Relaxed structures: NaAg3S2

In NaAg3S2, one Ag atom in 12 was replaced by Ni, Cu or Au. All runs used one cell of 24 atoms, in which the atoms and the lattice relaxed.

NaAg3S2 (Fd-3m), relaxed in HSE06:
{"group": "Fd-3m", "origin": 2, "cell": {"a": 12.513}, "sites": [["Ag", "48f", 0.0472, 0.375, 0.875], ["Na", "16c", 0, 0, 0], ["S", "32e", 0.0124, 0.0124, 0.2376]]}

NaAg3S2 (Fd-3m), relaxed in PBEsol:
{"group": "Fd-3m", "origin": 2, "cell": {"a": 12.245}, "sites": [["Ag", "48f", 0.047, 0.375, 0.875], ["Na", "16c", 0, 0, 0], ["S", "32e", 0.0142, 0.0142, 0.2358]]}

Ni substituting for Ag in NaAg3S2 (Fd-3m), 1 in 12, spin-polarized, relaxed in HSE06:
{"group": "Imm2", "cell": {"a": 8.629, "b": 8.859, "c": 12.657}, "sites": [["Ag", "2a", 0, 0, 0.1689], ["Ag", "2a", 0, 0, 0.8335], ["Ag", "2b", 0, 0.5, 0.5774], ["Ag", "8e", 0.1751, 0.3231, 0.7481], ["Ag", "8e", 0.1755, 0.1754, 0.0019], ["Na", "4c", 0.243, 0.5, 0.1267], ["Na", "4d", 0, 0.2459, 0.377], ["Ni", "2b", 0, 0.5, 0.8937], ["S", "4c", 0.2224, 0.5, 0.364], ["S", "4c", 0.2455, 0, 0.3927], ["S", "4d", 0, 0.2247, 0.6073], ["S", "4d", 0, 0.2701, 0.1454]]}

Ni substituting for Ag in NaAg3S2 (Fd-3m), 1 in 12, spin-polarized, relaxed in PBEsol:
{"group": "Imm2", "cell": {"a": 8.318, "b": 8.701, "c": 12.455}, "sites": [["Ag", "2a", 0, 0, 0.1642], ["Ag", "2a", 0, 0, 0.8274], ["Ag", "2b", 0, 0.5, 0.4252], ["Ag", "8e", 0.1766, 0.1743, 0.9962], ["Ag", "8e", 0.1811, 0.3277, 0.256], ["Na", "4c", 0.2437, 0.5, 0.8724], ["Na", "4d", 0, 0.2398, 0.6208], ["Ni", "2b", 0, 0.5, 0.1174], ["S", "4c", 0.2164, 0.5, 0.6362], ["S", "4c", 0.2459, 0, 0.6039], ["S", "4d", 0, 0.2212, 0.3953], ["S", "4d", 0, 0.2719, 0.8498]]}

Ni substituting for Ag in NaAg3S2 (Fd-3m), 1 in 12, spin-polarized, relaxed in r2SCAN:
{"group": "Imm2", "cell": {"a": 8.487, "b": 8.784, "c": 12.631}, "sites": [["Ag", "2a", 0, 0, 0.1663], ["Ag", "2a", 0, 0, 0.8313], ["Ag", "2b", 0, 0.5, 0.4208], ["Ag", "8e", 0.1745, 0.1746, 0.9983], ["Ag", "8e", 0.1762, 0.3234, 0.2523], ["Na", "4c", 0.2428, 0.5, 0.8729], ["Na", "4d", 0, 0.2438, 0.6219], ["Ni", "2b", 0, 0.5, 0.1135], ["S", "4c", 0.2184, 0.5, 0.6377], ["S", "4c", 0.2458, 0, 0.604], ["S", "4d", 0, 0.2215, 0.3951], ["S", "4d", 0, 0.2719, 0.8513]]}

Cu substituting for Ag in NaAg3S2 (Fd-3m), 1 in 12, relaxed in HSE06:
{"group": "Imm2", "cell": {"a": 8.637, "b": 8.88, "c": 12.636}, "sites": [["Ag", "2a", 0, 0, 0.1663], ["Ag", "2a", 0, 0, 0.8292], ["Ag", "2b", 0, 0.5, 0.425], ["Ag", "8e", 0.175, 0.3261, 0.253], ["Ag", "8e", 0.1762, 0.1734, 0.9971], ["Cu", "2b", 0, 0.5, 0.1014], ["Na", "4c", 0.2436, 0.5, 0.8741], ["Na", "4d", 0, 0.2451, 0.6233], ["S", "4c", 0.2222, 0.5, 0.6357], ["S", "4c", 0.2462, 0, 0.6078], ["S", "4d", 0, 0.225, 0.3921], ["S", "4d", 0, 0.2703, 0.8558]]}

Cu substituting for Ag in NaAg3S2 (Fd-3m), 1 in 12, relaxed in PBEsol:
{"group": "Imm2", "cell": {"a": 8.414, "b": 8.728, "c": 12.404}, "sites": [["Ag", "2a", 0, 0, 0.1726], ["Ag", "2a", 0, 0, 0.8358], ["Ag", "2b", 0, 0.5, 0.5728], ["Ag", "8e", 0.1766, 0.3293, 0.7448], ["Ag", "8e", 0.1776, 0.1707, 0.0047], ["Cu", "2b", 0, 0.5, 0.8949], ["Na", "4c", 0.2445, 0.5, 0.1266], ["Na", "4d", 0, 0.2421, 0.3769], ["S", "4c", 0.2176, 0.5, 0.3632], ["S", "4c", 0.243, 0, 0.394], ["S", "4d", 0, 0.2219, 0.6063], ["S", "4d", 0, 0.2728, 0.146]]}

Cu substituting for Ag in NaAg3S2 (Fd-3m), 1 in 12, relaxed in r2SCAN:
{"group": "Imm2", "cell": {"a": 8.534, "b": 8.796, "c": 12.59}, "sites": [["Ag", "2a", 0, 0, 0.1663], ["Ag", "2a", 0, 0, 0.8298], ["Ag", "2b", 0, 0.5, 0.4238], ["Ag", "8e", 0.1746, 0.3266, 0.253], ["Ag", "8e", 0.1755, 0.1723, 0.9973], ["Cu", "2b", 0, 0.5, 0.1037], ["Na", "4c", 0.2437, 0.5, 0.8737], ["Na", "4d", 0, 0.2435, 0.6231], ["S", "4c", 0.2187, 0.5, 0.6378], ["S", "4c", 0.2449, 0, 0.6052], ["S", "4d", 0, 0.2216, 0.3937], ["S", "4d", 0, 0.273, 0.854]]}

Au substituting for Ag in NaAg3S2 (Fd-3m), 1 in 12, relaxed in HSE06:
{"group": "Imm2", "cell": {"a": 8.7, "b": 8.912, "c": 12.673}, "sites": [["Ag", "2a", 0, 0, 0.168], ["Ag", "2a", 0, 0, 0.8249], ["Ag", "2b", 0, 0.5, 0.4196], ["Ag", "8e", 0.1732, 0.171, 0.9958], ["Ag", "8e", 0.185, 0.3255, 0.2573], ["Au", "2b", 0, 0.5, 0.0987], ["Na", "4c", 0.2445, 0.5, 0.8766], ["Na", "4d", 0, 0.2532, 0.6209], ["S", "4c", 0.2251, 0.5, 0.6347], ["S", "4c", 0.2309, 0, 0.6113], ["S", "4d", 0, 0.2266, 0.3902], ["S", "4d", 0, 0.2702, 0.8546]]}

Au substituting for Ag in NaAg3S2 (Fd-3m), 1 in 12, relaxed in PBEsol:
{"group": "Imm2", "cell": {"a": 8.51, "b": 8.753, "c": 12.397}, "sites": [["Ag", "2a", 0, 0, 0.1765], ["Ag", "2a", 0, 0, 0.8335], ["Ag", "2b", 0, 0.5, 0.5774], ["Ag", "8e", 0.1735, 0.1691, 0.0056], ["Ag", "8e", 0.1873, 0.3303, 0.7397], ["Au", "2b", 0, 0.5, 0.9027], ["Na", "4c", 0.2456, 0.5, 0.1245], ["Na", "4d", 0, 0.2514, 0.3794], ["S", "4c", 0.2215, 0.5, 0.3643], ["S", "4c", 0.226, 0, 0.3899], ["S", "4d", 0, 0.2234, 0.6093], ["S", "4d", 0, 0.2738, 0.1471]]}

Au substituting for Ag in NaAg3S2 (Fd-3m), 1 in 12, relaxed in r2SCAN:
{"group": "Imm2", "cell": {"a": 8.633, "b": 8.818, "c": 12.588}, "sites": [["Ag", "2a", 0, 0, 0.1739], ["Ag", "2a", 0, 0, 0.8318], ["Ag", "2b", 0, 0.5, 0.5808], ["Ag", "8e", 0.1719, 0.1706, 0.0039], ["Ag", "8e", 0.1854, 0.3275, 0.7418], ["Au", "2b", 0, 0.5, 0.9024], ["Na", "4c", 0.245, 0.5, 0.1241], ["Na", "4d", 0, 0.2524, 0.3794], ["S", "4c", 0.2223, 0.5, 0.3636], ["S", "4c", 0.228, 0, 0.391], ["S", "4d", 0, 0.2231, 0.609], ["S", "4d", 0, 0.2737, 0.147]]}
